Relaxed structures: ZnSnO2

Biaxial strain was applied to ZnSnO2 in the (001) plane. Positive strain is tensile. Indices refer to the conventional cell of the ordered crystal (Pm). The atoms and the rest of the lattice relaxed, so that the only stress is the imposed one.

ZnSnO2 (Pm), -0.75% biaxial strain in the (001) plane, relaxed in PBE (VASP):
{"group": "Pm", "cell": {"a": 3.57, "b": 3.413, "c": 5.29, "beta": 104.39}, "sites": [["O", "1a", 0.8169, 0, 0.1933], ["O", "1b", 0.1558, 0.5, 0.7765], ["Sn", "1a", 0.2745, 0, 0.5335], ["Zn", "1b", 0.7529, 0.5, 0.9967]]}

ZnSnO2 (Pm), +0.75% biaxial strain in the (001) plane, relaxed in PBE (VASP):
{"group": "Pm", "cell": {"a": 3.624, "b": 3.464, "c": 5.201, "beta": 104.64}, "sites": [["O", "1a", 0.8174, 0, 0.1912], ["O", "1b", 0.1559, 0.5, 0.7764], ["Sn", "1a", 0.2726, 0, 0.5358], ["Zn", "1b", 0.7541, 0.5, 0.9966]]}

ZnSnO2 (Pm), +1.5% biaxial strain in the (001) plane, relaxed in PBE (VASP):
{"group": "Pm", "cell": {"a": 3.651, "b": 3.49, "c": 5.157, "beta": 104.74}, "sites": [["O", "1a", 0.8176, 0, 0.1902], ["O", "1b", 0.1562, 0.5, 0.7765], ["Sn", "1a", 0.2717, 0, 0.5368], ["Zn", "1b", 0.7545, 0.5, 0.9965]]}

ZnSnO2 (Pm), +1.5% biaxial strain in the (001) plane, other dimensions held, relaxed in PBE (VASP):
{"group": "Pm", "cell": {"a": 3.651, "b": 3.49, "c": 5.25, "beta": 104.73}, "sites": [["O", "1a", 0.8207, 0, 0.1895], ["O", "1b", 0.1557, 0.5, 0.776], ["Sn", "1a", 0.2666, 0, 0.5372], ["Zn", "1b", 0.7571, 0.5, 0.9973]]}
